Relaxed structures: MgCo6Ge6

A uniaxial stress strained MgCo6Ge6 along [11-20]. Positive strain is tensile. The atoms and the rest of the lattice relaxed, so that the only stress is the imposed one.

MgCo6Ge6 (P6/mmm), unstable to distortion according to a learned potential, relaxed in r2SCAN (VASP):
{"group": "P6/mmm", "cell": {"a": 5.018, "c": 7.608}, "sites": [["Co", "6i", 0, 0.5, 0.2501], ["Ge", "2c", "1/3", "2/3", 0], ["Ge", "2d", "1/3", "2/3", 0.5], ["Ge", "2e", 0, 0, 0.3371], ["Mg", "1a", 0, 0, 0]]}

MgCo6Ge6 (P6/mmm), +1.2% uniaxial strain along [11-20], relaxed in r2SCAN (VASP):
{"group": "Cmmm", "cell": {"a": 5.078, "b": 8.664, "c": 7.595}, "sites": [["Co", "4l", 0, 0.5, 0.2507], ["Co", "8m", 0.25, 0.25, 0.2498], ["Ge", "4i", 0, 0.3339, 0], ["Ge", "4j", 0, 0.3329, 0.5], ["Ge", "4k", 0, 0, 0.3372], ["Mg", "2a", 0, 0, 0]]}

MgCo6Ge6 (P6/mmm), +1.2% uniaxial strain along [11-20], relaxed in PBEsol (VASP):
{"group": "Cmmm", "cell": {"a": 5.053, "b": 8.621, "c": 7.609}, "sites": [["Co", "4l", 0, 0.5, 0.2506], ["Co", "8m", 0.25, 0.25, 0.2496], ["Ge", "4i", 0, 0.3338, 0], ["Ge", "4j", 0, 0.3328, 0.5], ["Ge", "4k", 0, 0, 0.3375], ["Mg", "2a", 0, 0, 0]]}

MgCo6Ge6 (P6/mmm), +2.4% uniaxial strain along [11-20], relaxed in r2SCAN (VASP):
{"group": "Cmmm", "cell": {"a": 5.139, "b": 8.638, "c": 7.582}, "sites": [["Co", "4l", 0, 0.5, 0.2514], ["Co", "8m", 0.25, 0.25, 0.2495], ["Ge", "4i", 0, 0.3344, 0], ["Ge", "4j", 0, 0.3325, 0.5], ["Ge", "4k", 0, 0, 0.3372], ["Mg", "2a", 0, 0, 0]]}

MgCo6Ge6 (P6/mmm), +2.4% uniaxial strain along [11-20], relaxed in PBEsol (VASP):
{"group": "Cmmm", "cell": {"a": 5.113, "b": 8.595, "c": 7.595}, "sites": [["Co", "4l", 0, 0.5, 0.2512], ["Co", "8m", 0.25, 0.25, 0.2493], ["Ge", "4i", 0, 0.3342, 0], ["Ge", "4j", 0, 0.3323, 0.5], ["Ge", "4k", 0, 0, 0.3375], ["Mg", "2a", 0, 0, 0]]}

MgCo6Ge6 (P6/mmm), +3.6% uniaxial strain along [11-20], relaxed in r2SCAN (VASP):
{"group": "Cmmm", "cell": {"a": 5.199, "b": 8.612, "c": 7.57}, "sites": [["Co", "4l", 0, 0.5, 0.2519], ["Co", "8m", 0.25, 0.25, 0.2492], ["Ge", "4i", 0, 0.3348, 0], ["Ge", "4j", 0, 0.332, 0.5], ["Ge", "4k", 0, 0, 0.3372], ["Mg", "2a", 0, 0, 0]]}

MgCo6Ge6 (P6/mmm), +3.6% uniaxial strain along [11-20], relaxed in PBEsol (VASP):
{"group": "Cmmm", "cell": {"a": 5.173, "b": 8.57, "c": 7.583}, "sites": [["Co", "4l", 0, 0.5, 0.2518], ["Co", "8m", 0.25, 0.25, 0.249], ["Ge", "4i", 0, 0.3346, 0], ["Ge", "4j", 0, 0.3319, 0.5], ["Ge", "4k", 0, 0, 0.3375], ["Mg", "2a", 0, 0, 0]]}

MgCo6Ge6 (P6/mmm), +3.6% uniaxial strain along [11-20], other dimensions held, relaxed in r2SCAN (VASP):
{"group": "Cmmm", "cell": {"a": 5.199, "b": 8.692, "c": 7.608}, "sites": [["Co", "4l", 0, 0.5, 0.2516], ["Co", "8m", 0.25, 0.25, 0.2496], ["Ge", "4i", 0, 0.3345, 0], ["Ge", "4j", 0, 0.3325, 0.5], ["Ge", "4k", 0, 0, 0.3372], ["Mg", "2a", 0, 0, 0]]}

MgCo6Ge6 (P6/mmm), +3.6% uniaxial strain along [11-20], other dimensions held, relaxed in PBEsol (VASP):
{"group": "Cmmm", "cell": {"a": 5.173, "b": 8.649, "c": 7.624}, "sites": [["Co", "4l", 0, 0.5, 0.2515], ["Co", "8m", 0.25, 0.25, 0.2494], ["Ge", "4i", 0, 0.3344, 0], ["Ge", "4j", 0, 0.3323, 0.5], ["Ge", "4k", 0, 0, 0.3376], ["Mg", "2a", 0, 0, 0]]}
